Relaxed structures: RuCo4Ni3

One point defect at a time was put into RuCo4Ni3: Co vacancy (next to 4 Co, 6 Ni and 2 Ru); Ni vacancy (next to 8 Co, 2 Ni and 2 Ru); Co-on-Ru antisite. The perfect cell has 32 atoms. Its lattice was held, and the atoms relaxed.

RuCo4Ni3 (Pmmm), spin-polarized, relaxed in r2SCAN (doubtful):
{"group": "Pmmm", "cell": {"a": 3.567, "b": 3.618, "c": 6.95}, "sites": [["Co", "1f", 0.5, 0.5, 0], ["Co", "1h", 0.5, 0.5, 0.5], ["Co", "2r", 0, 0.5, 0.2402], ["Ni", "1a", 0, 0, 0], ["Ni", "2s", 0.5, 0, 0.2364], ["Ru", "1c", 0, 0, 0.5]]}

A neutral Co vacancy (next to 4 Co, 6 Ni and 2 Ru) in RuCo4Ni3 (Pmmm), 32-atom cell, spin-polarized, relaxed in PBEsol:
{"group": "Fmm2", "cell": {"a": 7.064, "b": 14.056, "c": 13.874}, "sites": [["Co", "4a", 0, 0, 0.1238], ["Co", "4a", 0, 0, 0.6295], ["Co", "4a", 0, 0, 0.8722], ["Co", "8c", 0, 0.1236, 0.2511], ["Co", "8c", 0, 0.124, 0], ["Co", "8c", 0, 0.1248, 0.7504], ["Co", "8c", 0, 0.1258, 0.5002], ["Co", "8c", 0, 0.2488, 0.1288], ["Co", "8c", 0, 0.2492, 0.3724], ["Ni", "8b", 0.25, 0.25, 0.2498], ["Ni", "8d", 0.2453, 0, 0.252], ["Ni", "16e", 0.2499, 0.1256, 0.8714], ["Ni", "16e", 0.2499, 0.1243, 0.1284], ["Ru", "8b", 0.25, 0.25, 0.0003], ["Ru", "8d", 0.2407, 0, 0.4965]]}

A neutral Co vacancy (next to 4 Co, 6 Ni and 2 Ru) in RuCo4Ni3 (Pmmm), 32-atom cell, spin-polarized, relaxed in r2SCAN (doubtful):
{"group": "Fmm2", "cell": {"a": 7.236, "b": 14.268, "c": 13.9}, "sites": [["Co", "4a", 0, 0, 0.1271], ["Co", "4a", 0, 0, 0.6293], ["Co", "4a", 0, 0, 0.8677], ["Co", "8c", 0, 0.1215, 0.2526], ["Co", "8c", 0, 0.1233, 0.9996], ["Co", "8c", 0, 0.1252, 0.7501], ["Co", "8c", 0, 0.1274, 0.5012], ["Co", "8c", 0, 0.2481, 0.1309], ["Co", "8c", 0, 0.2491, 0.3702], ["Ni", "8b", 0.25, 0.25, 0.2481], ["Ni", "8d", 0.2443, 0, 0.2531], ["Ni", "16e", 0.248, 0.1275, 0.8683], ["Ni", "16e", 0.2491, 0.1223, 0.1317], ["Ru", "8b", 0.25, 0.25, 0.002], ["Ru", "8d", 0.2403, 0, 0.4939]]}

A neutral Ni vacancy (next to 8 Co, 2 Ni and 2 Ru) in RuCo4Ni3 (Pmmm), 32-atom cell, spin-polarized, relaxed in PBEsol:
{"group": "Fmm2", "cell": {"a": 7.064, "b": 14.056, "c": 13.874}, "sites": [["Co", "8b", 0.25, 0.25, 0.1246], ["Co", "8b", 0.25, 0.25, 0.3749], ["Co", "8d", 0.2459, 0, 0.1276], ["Co", "8d", 0.2488, 0, 0.8748], ["Co", "16e", 0.2489, 0.125, 0.0031], ["Co", "16e", 0.2496, 0.1242, 0.247], ["Ni", "4a", 0, 0, 0.0044], ["Ni", "4a", 0, 0, 0.5053], ["Ni", "4a", 0, 0, 0.7466], ["Ni", "8c", 0, 0.1241, 0.1266], ["Ni", "8c", 0, 0.1251, 0.625], ["Ni", "8c", 0, 0.2478, 0.5018], ["Ni", "8c", 0, 0.25, 0.2463], ["Ru", "8c", 0, 0.1206, 0.3712], ["Ru", "8c", 0, 0.1252, 0.8754]]}

A neutral Ni vacancy (next to 8 Co, 2 Ni and 2 Ru) in RuCo4Ni3 (Pmmm), 32-atom cell, spin-polarized, relaxed in r2SCAN (doubtful):
{"group": "Fmm2", "cell": {"a": 7.236, "b": 14.268, "c": 13.9}, "sites": [["Co", "8b", 0.25, 0.25, 0.1248], ["Co", "8b", 0.25, 0.25, 0.375], ["Co", "8d", 0.2471, 0, 0.1264], ["Co", "8d", 0.2494, 0, 0.3732], ["Co", "16e", 0.2494, 0.1246, 0.005], ["Co", "16e", 0.2498, 0.1246, 0.2452], ["Ni", "4a", 0, 0, 0.0065], ["Ni", "4a", 0, 0, 0.5075], ["Ni", "4a", 0, 0, 0.7432], ["Ni", "8c", 0, 0.1222, 0.1271], ["Ni", "8c", 0, 0.1243, 0.6248], ["Ni", "8c", 0, 0.249, 0.5061], ["Ni", "8c", 0, 0.2496, 0.2427], ["Ru", "8c", 0, 0.1228, 0.3725], ["Ru", "8c", 0, 0.1251, 0.8749]]}

A neutral Co-on-Ru antisite in RuCo4Ni3 (Pmmm), 32-atom cell, spin-polarized, relaxed in PBEsol:
{"group": "Fmmm", "cell": {"a": 7.064, "b": 13.874, "c": 14.056}, "sites": [["Co", "4a", 0, 0, 0], ["Co", "16j", 0.25, 0.25, 0.1248], ["Co", "16k", 0.25, 0.1278, 0.25], ["Co", "16n", 0.246, 0, 0.1233], ["Co", "16o", 0.2465, 0.1265, 0], ["Ni", "8c", 0, 0.25, 0.25], ["Ni", "8h", 0, 0.2492, 0.5], ["Ni", "16m", 0, 0.1275, 0.1237], ["Ni", "16m", 0, 0.1283, 0.3753], ["Ru", "4b", 0, 0, 0.5], ["Ru", "8i", 0, 0, 0.251]]}

A neutral Co-on-Ru antisite in RuCo4Ni3 (Pmmm), 32-atom cell, spin-polarized, relaxed in r2SCAN (doubtful):
{"group": "Fmmm", "cell": {"a": 7.236, "b": 13.9, "c": 14.268}, "sites": [["Co", "4a", 0, 0, 0], ["Co", "16j", 0.25, 0.25, 0.1244], ["Co", "16k", 0.25, 0.1295, 0.25], ["Co", "16n", 0.2446, 0, 0.1228], ["Co", "16o", 0.2454, 0.1275, 0], ["Ni", "8c", 0, 0.25, 0.25], ["Ni", "8h", 0, 0.2489, 0.5], ["Ni", "16m", 0, 0.1304, 0.1234], ["Ni", "16m", 0, 0.1311, 0.3755], ["Ru", "4b", 0, 0, 0.5], ["Ru", "8i", 0, 0, 0.2513]]}
